Computed properties of Mn5B2Ge (I4/mcm)

Mn5B2Ge was derived from Mn5B2Si (I4/mcm) by replacing Si by Ga, then replacing Ga by Ge.

Method
The geometry is from r2SCAN (VASP, 520 eV cutoff) under symmetry constraints. Values from PBEsol (Quantum ESPRESSO) and the machine-learned potential PET-OMat-S follow a separate relaxation.

Computing times, on virtual CPUs of a shared Intel Xeon server
Method | k-points | One run
r2SCAN (VASP) | 7×7×7 | not given
r2SCAN (GPAW) | 7×7×7 | 13 min on 8 CPUs
PBEsol (Quantum ESPRESSO) | 7×7×7 | not given
SCAN+rVV10 (VASP) | 7×7×7 | not given
PET-OMat-S | n/a | under 1 s on 1 CPU
PBEsol+DMFT (w2dynamics) | 6×6×6 | not given
One run is the wall time to compute the 16-atom cell from scratch, at fixed geometry with those k-points, plus any analysis of its bands, orbitals and charges, which differs between methods. DMFT's k-points and times are for primitive cells, which can have fewer atoms, and one run covers its bands and all the iterations of its loop.

r2SCAN tends to overstate a metal's moments. The formation energy's elemental references include antiferromagnetic fcc Mn. The density of states is a broadened average over interpolated bands, and can be 20% or more from the value at the Fermi level itself. The spins were started parallel, and another order may lie lower.

Structure
The crystal is tetragonal, I4/mcm (No. 140), with a = 5.648 Å, c = 10.767 Å. Its sites are B 8h (0.118, 0.382, 0); Ge 4a (0, 0, 1/4); Mn 4c (0, 0, 0), 16l (0.329, 0.171, 0.1314).

Stability
At 0 K, PET-OMat-S finds no imaginary vibration at the zone centre.

Properties
Property | Method and value
Formation energy (eV/atom) | r2SCAN gives −0.266, PBEsol gives −0.360, PET-OMat-S gives −0.336
Spin moment per atom (μB) | r2SCAN gives 1.34, PBEsol gives 0.96
Volume per atom (Å³) | r2SCAN gives 10.73, PBEsol gives 9.93, PET-OMat-S gives 10.35
Bulk modulus (GPa) | PET-OMat-S gives 175
Density of states within 0.4 eV of E_F (states/eV per atom) | r2SCAN gives 0.52, PBEsol gives 0.85

It has no band gap in r2SCAN, and the states at the Fermi level are mainly Mn d. Dynamical mean-field theory (PBEsol+DMFT in w2dynamics; U = 6 eV and J = 0.76 eV on Mn d) describes the paramagnet at 600 K. Such results depend on U and J. The paramagnet is a bad metal, in which d electrons of Mn scatter too strongly to form quasiparticles, so it has no mass enhancement. It has unscreened d moments of up to 1.6 μB.